Relaxed structures: W2N3

One point defect at a time was put into W2N3: N vacancy (site 2 of 4); W interstitial. The perfect cell has 30 atoms. Its lattice was held, and the atoms relaxed.

A neutral N vacancy (site 2 of 4) in W2N3 (Cm), 30-atom cell, relaxed in r2SCAN:
29
Lattice="-0.8151 -4.2958 -5.0708 -0.8151 4.2958 -5.0708 6.672 0 -5.0698" pbc="T T T"
W 3.25 0 -12.916
N 2.544 -1.35 -11.502
N 2.544 1.35 -11.502
W 3.379 0 -10.162
W -1.623 0 -10.142
N 0.056 0 -8.956
N 5.029 0 -8.958
N 4.976 -2.873 -8.914
N 2.484 -1.43 -8.947
N 2.484 1.43 -8.947
N 4.976 2.873 -8.914
W 1.67 0 -7.81
N 0.835 -1.358 -6.415
N 5.86 -1.376 -6.408
N 3.255 0 -6.429
N 0.835 1.358 -6.415
N 5.86 1.376 -6.408
W 1.652 -2.853 -5.196
W -0.822 -1.459 -5.166
W 4.149 -1.465 -5.201
W -0.822 1.459 -5.166
W 4.149 1.465 -5.201
W 1.652 2.853 -5.196
W 1.656 0 -5.076
N 0.787 -1.436 -3.856
N 3.341 0 -3.901
N 0.787 1.436 -3.856
W -0.055 0 -2.733
N 1.583 0 -1.35

A neutral N vacancy (site 2 of 4) in W2N3 (Cm), 30-atom cell, relaxed in PBEsol:
29
Lattice="-0.8143 -4.2829 -5.0454 -0.8143 4.2829 -5.0454 6.6533 0 -5.0424" pbc="T T T"
W 3.244 0 -12.853
N 2.534 -1.345 -11.446
N 2.534 1.345 -11.446
W -1.625 0 -10.089
W 3.36 0 -10.099
N 4.966 -2.851 -8.867
N 2.479 -1.443 -8.899
N 0.042 0 -8.909
N 5.002 0 -8.913
N 2.479 1.443 -8.899
N 4.966 2.851 -8.867
W 1.664 0 -7.777
N 0.831 -1.355 -6.386
N 5.842 -1.374 -6.378
N 3.248 0 -6.397
N 0.831 1.355 -6.386
N 5.842 1.374 -6.378
W 1.646 -2.844 -5.167
W 4.138 -1.459 -5.171
W 4.138 1.459 -5.171
W 1.646 2.844 -5.167
W -0.822 -1.453 -5.137
W -0.822 1.453 -5.137
W 1.647 0 -5.048
N 3.326 0 -3.879
N 0.79 -1.446 -3.836
N 0.79 1.446 -3.836
W -0.051 0 -2.726
N 1.579 0 -1.346

A neutral W interstitial in W2N3 (Cm), 30-atom cell, relaxed in r2SCAN:
31
Lattice="-0.8151 -4.2958 -5.0708 -0.8151 4.2958 -5.0708 6.672 0 -5.0698" pbc="T T T"
W 3.371 0 -12.812
N 2.523 -1.352 -11.48
N 5.041 -0.012 -11.46
N 2.572 1.371 -11.506
W 3.36 -0.004 -10.118
W 5.821 1.448 -10.092
N 4.958 -2.821 -9.014
N 2.458 -1.414 -8.95
N 0.021 0.006 -9.019
N 2.438 1.447 -8.955
N 5.042 -0.067 -8.913
N 4.965 2.887 -8.891
W 1.649 0.064 -7.762
W -0.859 1.459 -7.687
N 0.871 -1.343 -6.469
N 5.842 1.36 -6.455
N 5.766 -1.457 -6.376
N 3.248 0.013 -6.415
N 0.828 1.447 -6.381
W 1.672 -2.874 -5.313
W -0.814 -1.457 -5.253
W 4.11 -1.442 -5.152
W 4.123 1.47 -5.223
W 1.643 2.856 -5.176
W 1.683 0.001 -5.063
W 6.642 -0.016 -5.116
N 0.842 -1.529 -3.959
N 3.379 0.05 -3.892
N 0.822 1.417 -3.825
W -0.042 -0.023 -2.689
N 1.568 -0.061 -1.395

A neutral W interstitial in W2N3 (Cm), 30-atom cell, relaxed in PBEsol:
31
Lattice="-0.8143 -4.2829 -5.0454 -0.8143 4.2829 -5.0454 6.6533 0 -5.0424" pbc="T T T"
W 3.355 -0.002 -12.754
N 2.511 -1.348 -11.425
N 5.026 -0.016 -11.407
W 3.348 -0.001 -10.065
W 5.802 1.442 -10.041
N 4.936 -2.803 -8.961
N 0.011 0.001 -8.969
N 2.459 -1.425 -8.9
N 5.012 -0.064 -8.864
N 2.437 1.455 -8.905
N 4.954 2.864 -8.845
W 1.653 0.053 -7.732
W -0.86 1.446 -7.654
N 3.372 -2.911 -6.404
N 5.751 -1.451 -6.352
N 0.867 -1.343 -6.434
N 3.24 0.013 -6.388
N 0.819 1.442 -6.355
N 5.827 1.36 -6.421
W 1.667 -2.866 -5.277
W -0.812 -1.451 -5.217
W 4.112 1.465 -5.195
W 4.1 -1.436 -5.124
W 6.621 -0.015 -5.084
W 1.636 2.847 -5.146
W 1.675 0.002 -5.036
N 0.85 -1.523 -3.931
N 3.359 0.051 -3.867
N 0.824 1.428 -3.804
W -0.038 -0.019 -2.684
N 1.566 -0.058 -1.387
